Relaxed structures: Ta3SnS6

Biaxial strain was applied to Ta3SnS6 in the (11-20) plane. Positive strain is tensile. Indices refer to the conventional cell of the ordered crystal (P63/mcm). The atoms and the rest of the lattice relaxed, so that the only stress is the imposed one.

Ta3SnS6 (P63/mcm), relaxed in PBEsol (VASP):
{"group": "P6_3/mcm", "cell": {"a": 5.728, "c": 14.499}, "sites": [["S", "12k", 0, 0.3359, 0.1426], ["Sn", "2b", 0, 0, 0], ["Ta", "2a", 0, 0, 0.25], ["Ta", "4c", "1/3", "2/3", 0.25]]}

Ta3SnS6 (P63/mcm), -0.8% biaxial strain in the (11-20) plane, relaxed in PBEsol (VASP):
{"group": "Cmcm", "cell": {"a": 9.842, "b": 5.748, "c": 14.383}, "sites": [["S", "8f", 0, 0.3346, 0.6417], ["S", "16h", 0.1683, 0.17, 0.1417], ["Sn", "4a", 0, 0, 0], ["Ta", "4c", 0, 0.0009, 0.25], ["Ta", "8g", 0.1666, 0.4991, 0.75]]}

Ta3SnS6 (P63/mcm), -1.6% biaxial strain in the (11-20) plane, relaxed in PBEsol (VASP):
{"group": "Cmcm", "cell": {"a": 9.763, "b": 5.767, "c": 14.267}, "sites": [["S", "8f", 0, 0.3333, 0.6408], ["S", "16h", 0.1686, 0.172, 0.1408], ["Sn", "4a", 0, 0, 0], ["Ta", "4c", 0, 0.002, 0.25], ["Ta", "8g", 0.1666, 0.4981, 0.75]]}

Ta3SnS6 (P63/mcm), -2.4% biaxial strain in the (11-20) plane, relaxed in PBEsol (VASP):
{"group": "Cmcm", "cell": {"a": 9.683, "b": 5.787, "c": 14.151}, "sites": [["S", "8f", 0, 0.3318, 0.64], ["S", "16h", 0.1689, 0.1744, 0.1398], ["Sn", "4a", 0, 0, 0], ["Ta", "4c", 0, 0.0034, 0.25], ["Ta", "8g", 0.1666, 0.4969, 0.75]]}

Ta3SnS6 (P63/mcm), -2.4% biaxial strain in the (11-20) plane, other dimensions held, relaxed in PBEsol (VASP):
{"group": "Cmcm", "cell": {"a": 9.683, "b": 5.728, "c": 14.151}, "sites": [["S", "8f", 0, 0.3335, 0.6395], ["S", "16h", 0.169, 0.1732, 0.1394], ["Sn", "4a", 0, 0, 0], ["Ta", "4c", 0, 0.0027, 0.25], ["Ta", "8g", 0.1667, 0.4976, 0.75]]}
